HfWS2Se2 (C2/m)

HfWS2Se2 was derived from HfTiS2Se2 (C2/m; itself made from HfSe2 by substitution) by replacing Ti by W.

How was it computed?
Structure relaxed by r2SCAN+rVV10 in our DFT code. Also run on that structure: the hybrid HSE06 (our DFT code). Relaxed separately: rVV10 (our DFT code).

Computing times, on virtual CPUs of a shared AMD EPYC server
Method | k-points | One run
r2SCAN+rVV10 (our DFT code) | 11×7×11 | 2.1 min on 1 CPU
rVV10 (our DFT code) | 11×7×11 | 80 s on 1 CPU
r2SCAN (our DFT code) | 11×7×11 | 88 s on 1 CPU
TM (VASP) | 11×7×11 | not given
HISS (our DFT code) | 6×4×6 | 2 min on 2 CPUs
HSE06 (our DFT code) | 10×7×10 | 63 s on 12 CPUs
One run is the wall time to compute the 6-atom cell from scratch, at fixed geometry with those k-points, plus any analysis of its bands, orbitals and charges, which differs between methods.

A machine-learned potential finds that this structure, once disturbed, distorts and gains at least 53 meV per atom. The formation energy's elemental references include the S8 molecule. HSE06 tends to make a metal's bands too wide and its moments too large, so a GGA is often nearer to measurement. The density of states is a broadened average over interpolated bands, and can be 20% or more from the value at the Fermi level itself.

Where are the atoms?
The crystal is monoclinic (C2/m). Its primitive cell in fractional coordinates:
a, b, c = 3.475, 6.018, 7.007 Å; α, β, γ = 115°, 104.36°, 90°
S 0.8791 0.2037 0.7582
S 0.1209 0.7963 0.2418
W 0 0 0
Se 0.366 0.7122 0.7319
Se 0.634 0.2878 0.2681
Hf 0.5 0.5 0

What is known of its stability?
At 0 K, r2SCAN+rVV10 finds no imaginary vibration at the zone centre.

What does the calculation predict?
Property | Method and value
Formation energy (eV/atom) | r2SCAN+rVV10 gives −1.025, rVV10 gives −0.887
Volume per atom (Å³) | r2SCAN+rVV10 gives 21.29, rVV10 gives 21.89
Bulk modulus (GPa) | rVV10 gives 42
Density of states at E_F (states/eV per atom) | r2SCAN+rVV10 gives 0.54, HSE06 gives 0.45, rVV10 gives 0.59
Shear modulus (GPa) | rVV10 gives 27
Highest phonon at Γ (cm⁻¹) | r2SCAN+rVV10 gives 334, rVV10 gives 316

It has no band gap in r2SCAN+rVV10. It has none in HSE06 either.